Relaxed structures: La3Au3Sb4

In La3Au3Sb4, every Au atom was replaced by Li, Ag or Hg. Each began in the structure of La3Au3Sb4, and the atoms and the lattice relaxed within its symmetry.

La3Au3Sb4 (I-43d), relaxed in r2SCAN (VASP):
{"group": "I-43d", "cell": {"a": 10.205}, "sites": [["Au", "12a", 0, 0.25, 0.375], ["La", "12b", 0, 0.25, 0.875], ["Sb", "16c", 0.084, 0.416, 0.584]]}

La3Au3Sb4 (I-43d), relaxed in PBEsol (VASP):
{"group": "I-43d", "cell": {"a": 10.069}, "sites": [["Au", "12a", 0, 0.25, 0.375], ["La", "12b", 0, 0.25, 0.875], ["Sb", "16c", 0.0862, 0.4138, 0.5862]]}

La3Au3Sb4 (I-43d), relaxed in r2SCAN+D4 (VASP):
{"group": "I-43d", "cell": {"a": 10.165}, "sites": [["Au", "12a", 0, 0.25, 0.375], ["La", "12b", 0, 0.25, 0.875], ["Sb", "16c", 0.0844, 0.4156, 0.5844]]}

La3Li3Sb4 (I-43d), relaxed in r2SCAN (VASP):
{"group": "I-43d", "cell": {"a": 10.067}, "sites": [["La", "12b", 0, 0.25, 0.875], ["Li", "12a", 0, 0.25, 0.375], ["Sb", "16c", 0.073, 0.427, 0.573]]}

La3Ag3Sb4 (I-43d), relaxed in PBEsol (VASP):
{"group": "I-43d", "cell": {"a": 10.074}, "sites": [["Ag", "12a", 0, 0.25, 0.375], ["La", "12b", 0, 0.25, 0.875], ["Sb", "16c", 0.0844, 0.4156, 0.5844]]}

La3Hg3Sb4 (I-43d), relaxed in PBEsol (VASP):
{"group": "I-43d", "cell": {"a": 10.355}, "sites": [["Hg", "12a", 0, 0.25, 0.375], ["La", "12b", 0, 0.25, 0.875], ["Sb", "16c", 0.0943, 0.4057, 0.5943]]}

La3Hg3Sb4 (I-43d), relaxed in r2SCAN+D4 (VASP):
{"group": "I-43d", "cell": {"a": 10.461}, "sites": [["Hg", "12a", 0, 0.25, 0.375], ["La", "12b", 0, 0.25, 0.875], ["Sb", "16c", 0.093, 0.407, 0.593]]}

La3Ag3Sb4 (I-43d), held on the lattice of La3Au3Sb4, relaxed in r2SCAN (VASP):
{"group": "I-43d", "cell": {"a": 10.205}, "sites": [["Ag", "12a", 0, 0.25, 0.375], ["La", "12b", 0, 0.25, 0.875], ["Sb", "16c", 0.082, 0.418, 0.582]]}

La3Ag3Sb4 (I-43d), held on the lattice of La3Au3Sb4, relaxed in PBEsol (VASP):
{"group": "I-43d", "cell": {"a": 10.07}, "sites": [["Ag", "12a", 0, 0.25, 0.375], ["La", "12b", 0, 0.25, 0.875], ["Sb", "16c", 0.0844, 0.4156, 0.5844]]}
